Tetragonal Hf2RuPdBi2 from first principles

The starting structure is a calculated one from the Open Quantum Materials Database.

How was it computed?
Structure relaxed by PBEsol in our DFT code. Also run on that structure: the hybrid HSE06 (our DFT code) and the hybrid HISS+SOC (our DFT code). Relaxed separately: the machine-learned potential PET-OMat-S.

Computing times, on virtual CPUs of a shared AMD EPYC server
Method | k-points | One run
PBEsol (our DFT code) | 4×4×4 | 73 s on 1 CPU
r2SCAN (VASP) | 4×4×4 | not given
v2-sregTM (VASP) | 4×4×4 | not given
HSE06 (our DFT code) | 3×3×3 | 1.9 min on 2 CPUs
HISS+SOC (our DFT code) | 3×3×3 | 5.2 min on 8 CPUs
PET-OMat-S | n/a | under 1 s on 1 CPU
One run is the wall time to compute the 12-atom cell from scratch, at fixed geometry with those k-points, plus any analysis of its bands, orbitals and charges, which differs between methods. Semilocal runs correct the energies, forces and stresses of HSE06 (our DFT code) and HISS+SOC (our DFT code) for a coarse k-mesh, and a single run's time leaves them out.

HISS is a doubly range-separated hybrid on PBE, with exact exchange only at middle range. The HSE06 k-mesh is coarse, which can put its gap about 0.1 eV off.

Where are the atoms?
The crystal is tetragonal (I-42d). Its primitive cell in POSCAR format:
Hf2RuPdBi2
1.0
3.1925 3.1925 -6.3584
-3.1924 3.1924 -6.3584
0.0001 6.3849 0
Ru Pd Hf Bi
2 2 4 4
Direct
0.75 0.75 0.75
0 0 0
0.25 0.25 0.25
0.5 0.5 0.5
0.875 0.375 0.6338
0.6338 0.1162 0.375
0.375 0.875 0.1162
0.1162 0.6338 0.875
0.875 0.375 0.1231
0.1231 0.6269 0.375
0.375 0.875 0.6269
0.6269 0.1231 0.875

What does the calculation predict?
Property | Method and value
Band gap (eV) | PBEsol gives 0.13, HSE06 gives 0.71, HISS+SOC gives 0.82
Formation energy (eV/atom) | PBEsol gives −0.454, PET-OMat-S gives −0.410
Volume per atom (Å³) | PBEsol gives 21.60, PET-OMat-S gives 22.41
Bulk modulus (GPa) | PBEsol gives 132, PET-OMat-S gives 114
Harmonic-mean electron mass (m_e) | HSE06 gives 0.221, HISS+SOC gives 0.253
Harmonic-mean hole mass (m_e) | HSE06 gives 0.30, HISS+SOC gives 0.26
Shear modulus (GPa) | PBEsol gives 50, PET-OMat-S gives 46

The PBEsol gap is so narrow that the bands may be crossed or inverted.

What is known of its stability?
At 0 K, PBEsol finds no imaginary vibration at the zone centre.